Relaxed structures: BaAlBO3F2

In BaAlBO3F2, every Al atom was replaced by Ga or In. Each began in the structure of BaAlBO3F2, and the atoms and the lattice relaxed within its symmetry.

BaAlBO3F2 (P63/m), relaxed in r2SCAN:
{"group": "P6_3/m", "cell": {"a": 4.886, "c": 9.375}, "sites": [["Al", "2c", "1/3", "2/3", 0.25], ["B", "2d", "1/3", "2/3", 0.75], ["Ba", "2b", 0, 0, 0], ["F", "4f", "1/3", "2/3", 0.0538], ["O", "6h", 0.0555, 0.6727, 0.75]]}

BaAlBO3F2 (P63/m), relaxed in PBEsol:
{"group": "P6_3/m", "cell": {"a": 4.871, "c": 9.302}, "sites": [["Al", "2c", "1/3", "2/3", 0.25], ["B", "2d", "1/3", "2/3", 0.75], ["Ba", "2b", 0, 0, 0], ["F", "4f", "1/3", "2/3", 0.0522], ["O", "6h", 0.0567, 0.6784, 0.75]]}

BaAlBO3F2 (P63/m), relaxed in r2SCAN+D4:
{"group": "P6_3/m", "cell": {"a": 4.88, "c": 9.332}, "sites": [["Al", "2c", "1/3", "2/3", 0.25], ["B", "2d", "1/3", "2/3", 0.75], ["Ba", "2b", 0, 0, 0], ["F", "4f", "1/3", "2/3", 0.0531], ["O", "6h", 0.0556, 0.6733, 0.75]]}

BaGaBO3F2 (P63/m), relaxed in r2SCAN:
{"group": "P6_3/m", "cell": {"a": 4.894, "c": 9.576}, "sites": [["B", "2d", "1/3", "2/3", 0.75], ["Ba", "2b", 0, 0, 0], ["F", "4f", "1/3", "2/3", 0.0457], ["Ga", "2c", "1/3", "2/3", 0.25], ["O", "6h", 0.0651, 0.6898, 0.75]]}

BaGaBO3F2 (P63/m), relaxed in r2SCAN+D4:
{"group": "P6_3/m", "cell": {"a": 4.884, "c": 9.513}, "sites": [["B", "2d", "1/3", "2/3", 0.75], ["Ba", "2b", 0, 0, 0], ["F", "4f", "1/3", "2/3", 0.0446], ["Ga", "2c", "1/3", "2/3", 0.25], ["O", "6h", 0.0653, 0.6908, 0.75]]}

BaInBO3F2 (P63/m), relaxed in PBEsol:
{"group": "P6_3/m", "cell": {"a": 5.005, "c": 9.679}, "sites": [["B", "2d", "1/3", "2/3", 0.75], ["Ba", "2b", 0, 0, 0], ["F", "4f", "1/3", "2/3", 0.0315], ["In", "2c", "1/3", "2/3", 0.25], ["O", "6h", 0.0963, 0.7319, 0.75]]}

BaInBO3F2 (P63/m), relaxed in r2SCAN+D4:
{"group": "P6_3/m", "cell": {"a": 5.015, "c": 9.712}, "sites": [["B", "2d", "1/3", "2/3", 0.75], ["Ba", "2b", 0, 0, 0], ["F", "4f", "1/3", "2/3", 0.0328], ["In", "2c", "1/3", "2/3", 0.25], ["O", "6h", 0.0964, 0.7296, 0.75]]}

BaGaBO3F2 (P63/m), held on the lattice of BaAlBO3F2, relaxed in r2SCAN:
{"group": "P6_3/m", "cell": {"a": 4.886, "c": 9.375}, "sites": [["B", "2d", "1/3", "2/3", 0.75], ["Ba", "2b", 0, 0, 0], ["F", "4f", "1/3", "2/3", 0.0424], ["Ga", "2c", "1/3", "2/3", 0.25], ["O", "6h", 0.0653, 0.6906, 0.75]]}

BaGaBO3F2 (P63/m), held on the lattice of BaAlBO3F2, relaxed in PBEsol:
{"group": "P6_3/m", "cell": {"a": 4.871, "c": 9.302}, "sites": [["B", "2d", "1/3", "2/3", 0.75], ["Ba", "2b", 0, 0, 0], ["F", "4f", "1/3", "2/3", 0.0403], ["Ga", "2c", "1/3", "2/3", 0.25], ["O", "6h", 0.0661, 0.6952, 0.75]]}

BaGaBO3F2 (P63/m), held on the lattice of BaAlBO3F2, relaxed in r2SCAN+D4:
{"group": "P6_3/m", "cell": {"a": 4.88, "c": 9.332}, "sites": [["B", "2d", "1/3", "2/3", 0.75], ["Ba", "2b", 0, 0, 0], ["F", "4f", "1/3", "2/3", 0.0416], ["Ga", "2c", "1/3", "2/3", 0.25], ["O", "6h", 0.0654, 0.6911, 0.75]]}
